Crystal record: WNbIr2Co4 (Amm2)

This crystal was derived from WMoIr2Co4 (Amm2; itself made from WCo3 by substitution) by replacing Mo by Nb.

How was it computed?
Structure relaxed by PBEsol in the program VASP. Also run on that structure: r2SCAN (VASP) and all-electron LDA (FLEUR). Relaxed separately: the machine-learned potential PET-OMat-S.

Computing times, on virtual CPUs of a shared server
Method | k-points | One run
PBEsol (VASP) | 8×8×8 | not given
LDA (FLEUR) | 8×8×8 | 52 min on 8 CPUs
r2SCAN (VASP) | 8×8×8 | not given
PET-OMat-S | n/a | under 1 s on 1 CPU
One run is the wall time to compute the 8-atom cell from scratch, at fixed geometry with those k-points, plus any analysis of its bands, orbitals and charges, which differs between methods.

The density of states is a broadened average over interpolated bands, and can be 20% or more from the value at the Fermi level itself. In a related crystal, the spin moment per atom still moved on a denser k-mesh. The spins were started parallel, and another order may lie lower.

What does the calculation predict?
Property | Method and value
Formation energy (eV/atom) | PBEsol gives −0.281, PET-OMat-S gives −0.252
Spin moment per atom (μB) | PBEsol gives 0.07, r2SCAN gives 0.35, LDA gives 0.00
Volume per atom (Å³) | PBEsol gives 12.54, PET-OMat-S gives 13.02
Bulk modulus (GPa) | PET-OMat-S gives 262
Density of states at E_F (states/eV per atom) | PBEsol gives 0.78, r2SCAN gives 0.40, LDA gives 0.81

It has no band gap in PBEsol, and the states at the Fermi level are mainly Co d.

What is known of its stability?
At 0 K, PET-OMat-S finds no imaginary vibration in a supercell of 64 atoms.

Where are the atoms?
data_WNbIr2Co4
_symmetry_space_group_name_H-M 'Amm2'
_symmetry_Int_Tables_number 38
_cell_length_a 4.17
_cell_length_b 5.29
_cell_length_c 9.096
_cell_angle_alpha 90
_cell_angle_beta 90
_cell_angle_gamma 90
loop_
_atom_site_label
_atom_site_fract_x
_atom_site_fract_y
_atom_site_fract_z
Co1 0 0 0.8377
Co2 0 0.2364 0.0842
Co3 0.5 0 0.1622
Nb1 0.5 0 0.6663
W1 0 0 0.3254
Ir1 0.5 0.2567 0.42